Relaxed structures: CdZn3Te4

In CdZn3Te4, a fraction x of the Zn atoms was replaced by Mg. Every composition used one cell of 16 atoms with 6 of these sites, and the atoms and the lattice relaxed.

CdZn3Te4 (Pmm2), relaxed in HSE06 (VASP):
{"group": "Pmm2", "cell": {"a": 4.406, "b": 8.841, "c": 6.257}, "sites": [["Cd", "1d", 0.5, 0.5, 0.9986], ["Te", "1a", 0, 0, 0.2429], ["Te", "1b", 0, 0.5, 0.2778], ["Te", "2h", 0.5, 0.2382, 0.7408], ["Zn", "1c", 0.5, 0, 0.9995], ["Zn", "2g", 0, 0.2422, 0.4997]]}

CdZn3Te4 (Pmm2), relaxed in PBEsol (VASP):
{"group": "Pmm2", "cell": {"a": 4.356, "b": 8.741, "c": 6.177}, "sites": [["Cd", "1d", 0.5, 0.5, 0.9985], ["Te", "1a", 0, 0, 0.2423], ["Te", "1b", 0, 0.5, 0.2793], ["Te", "2h", 0.5, 0.2377, 0.7403], ["Zn", "1c", 0.5, 0, 0.9998], ["Zn", "2g", 0, 0.2417, 0.4997]]}

Cd2MgZn5Te8 (Cm), relaxed in PBEsol (VASP):
{"group": "Cm", "cell": {"a": 12.417, "b": 8.787, "c": 8.819, "beta": 90.03}, "sites": [["Cd", "4b", 0.0007, 0.2514, 0.4961], ["Mg", "2a", 0.2504, 0.5, 0.7576], ["Te", "2a", 0.36, 0, 0.5009], ["Te", "2a", 0.3645, 0.5, 0.4896], ["Te", "2a", 0.3786, 0, 0.0007], ["Te", "2a", 0.3832, 0.5, 0.0097], ["Te", "4b", 0.1239, 0.2414, 0.7621], ["Te", "4b", 0.1316, 0.2511, 0.2378], ["Zn", "2a", 0.2496, 0, 0.759], ["Zn", "2a", 0.2504, 0, 0.2424], ["Zn", "2a", 0.2504, 0.5, 0.2405], ["Zn", "4b", 0.0002, 0.2507, 0.0038]]}

Cd2MgZn5Te8 (Cm), relaxed in r2SCAN (VASP):
{"group": "Cm", "cell": {"a": 12.522, "b": 8.846, "c": 8.884, "beta": 90.02}, "sites": [["Cd", "4b", 0.0009, 0.251, 0.4963], ["Mg", "2a", 0.2503, 0.5, 0.758], ["Te", "2a", 0.3601, 0, 0.5005], ["Te", "2a", 0.3637, 0.5, 0.4912], ["Te", "2a", 0.3786, 0, 0.0003], ["Te", "2a", 0.3824, 0.5, 0.0092], ["Te", "4b", 0.1247, 0.2423, 0.7624], ["Te", "4b", 0.1315, 0.251, 0.2372], ["Zn", "2a", 0.2495, 0, 0.7583], ["Zn", "2a", 0.2504, 0.5, 0.2416], ["Zn", "2a", 0.2505, 0, 0.2423], ["Zn", "4b", 0.0001, 0.2502, 0.0033]]}

CdMg2ZnTe4 (Pmm2), relaxed in HSE06 (VASP):
{"group": "Pmm2", "cell": {"a": 4.519, "b": 9.067, "c": 6.41}, "sites": [["Cd", "1d", 0.5, 0.5, 0.9994], ["Mg", "2g", 0, 0.242, 0.4996], ["Te", "1a", 0, 0, 0.2295], ["Te", "1b", 0, 0.5, 0.2649], ["Te", "2h", 0.5, 0.2385, 0.7542], ["Zn", "1c", 0.5, 0, 0.9988]]}

CdMg2ZnTe4 (Pmm2), relaxed in PBEsol (VASP):
{"group": "Pmm2", "cell": {"a": 4.485, "b": 9.002, "c": 6.374}, "sites": [["Cd", "1d", 0.5, 0.5, 0.999], ["Mg", "2g", 0, 0.2415, 0.4995], ["Te", "1a", 0, 0, 0.2261], ["Te", "1b", 0, 0.5, 0.263], ["Te", "2h", 0.5, 0.238, 0.7569], ["Zn", "1c", 0.5, 0, 0.9992]]}

Cd2Mg5ZnTe8 (Amm2), relaxed in PBEsol (VASP):
{"group": "Amm2", "cell": {"a": 9.061, "b": 9.076, "c": 12.79}, "sites": [["Cd", "2b", 0.5, 0, 0.2508], ["Cd", "2b", 0.5, 0, 0.7496], ["Mg", "2a", 0, 0, 0.7485], ["Mg", "8f", 0.245, 0.25, 0], ["Te", "4c", 0.238, 0, 0.3721], ["Te", "4c", 0.2473, 0, 0.8757], ["Te", "4d", 0, 0.2398, 0.1316], ["Te", "4e", 0.5, 0.2496, 0.6207], ["Zn", "2a", 0, 0, 0.2509]]}

Cd2Mg5ZnTe8 (Amm2), relaxed in r2SCAN (VASP):
{"group": "Amm2", "cell": {"a": 9.118, "b": 9.121, "c": 12.854}, "sites": [["Cd", "2b", 0.5, 0, 0.2509], ["Cd", "2b", 0.5, 0, 0.7497], ["Mg", "2a", 0, 0, 0.7486], ["Mg", "8f", 0.2446, 0.2495, 0], ["Te", "4c", 0.2378, 0, 0.3734], ["Te", "4c", 0.246, 0, 0.876], ["Te", "4d", 0, 0.2409, 0.1312], ["Te", "4e", 0.5, 0.2496, 0.6192], ["Zn", "2a", 0, 0, 0.2514]]}

CdMg3Te4 (Pmm2), relaxed in PBEsol (VASP):
{"group": "Pmm2", "cell": {"a": 4.57, "b": 9.128, "c": 6.443}, "sites": [["Cd", "1d", 0.5, 0.5, 0.999], ["Mg", "1c", 0.5, 0, 0.0016], ["Mg", "2g", 0, 0.2491, 0.5001], ["Te", "1a", 0, 0, 0.2495], ["Te", "1b", 0, 0.5, 0.254], ["Te", "2h", 0.5, 0.2476, 0.7478]]}
